Relaxed structures: NiFe

Films of NiFe with (100) faces were cut to different thicknesses. Each has the bulk's composition, and bare surfaces. Indices refer to the conventional cell of the ordered crystal (C2/m). On the cubic axes of the simpler crystal in which Fe and Ni aren't told apart, (100) is of the type {111}. The in-plane lattice was held at the bulk's, and all atoms relaxed.

NiFe (C2/m), spin-polarized, relaxed in PBE (VASP):
{"group": "C2/m", "cell": {"a": 8.332, "b": 2.518, "c": 4.393, "beta": 100.06}, "sites": [["Fe", "4i", 0.1233, 0, 0.3594], ["Ni", "4i", 0.1263, 0.5, 0.8657]]}

The (100) surface of NiFe (C2/m), 8.2 Å film, spin-polarized, relaxed in PBE (VASP):
8
Lattice="2.5182 0 0 0 4.3928 0 0 0 19.1784" pbc="T T F"
Ni 0 0.06 6.54
Fe 1.259 2.264 6.543
Fe 1.259 0.658 8.556
Ni 0 2.878 8.561
Fe 0 1.528 10.623
Ni 1.259 3.701 10.618
Ni 1.259 2.126 12.638
Fe 0 4.315 12.635

The (100) surface of NiFe (C2/m), 12.3 Å film, spin-polarized, relaxed in PBE (VASP):
12
Lattice="2.5182 0 0 0 4.3928 0 0 0 23.2827" pbc="T T F"
Ni 0 0.061 6.533
Fe 1.259 2.266 6.54
Fe 1.259 0.66 8.542
Ni 0 2.879 8.566
Fe 0 1.525 10.622
Ni 1.259 3.699 10.609
Ni 1.259 2.145 12.673
Fe 0 4.319 12.661
Fe 1.259 0.792 14.741
Ni 0 2.965 14.716
Ni 0 1.391 16.75
Fe 1.259 3.578 16.743

The (100) surface of NiFe (C2/m), 16.4 Å film, spin-polarized, relaxed in PBE (VASP):
16
Lattice="2.5182 0 0 0 4.3928 0 0 0 27.387" pbc="T T F"
Ni 0 0.054 6.536
Fe 1.259 2.259 6.541
Fe 1.259 0.656 8.545
Ni 0 2.873 8.565
Fe 0 1.524 10.624
Ni 1.259 3.696 10.607
Ni 1.259 2.146 12.677
Fe 0 4.32 12.652
Fe 1.259 0.789 14.735
Ni 0 2.962 14.71
Ni 0 1.412 16.78
Fe 1.259 3.584 16.763
Fe 0 0.06 18.842
Ni 1.259 2.235 18.822
Fe 0 2.849 20.846
Ni 1.259 0.662 20.851
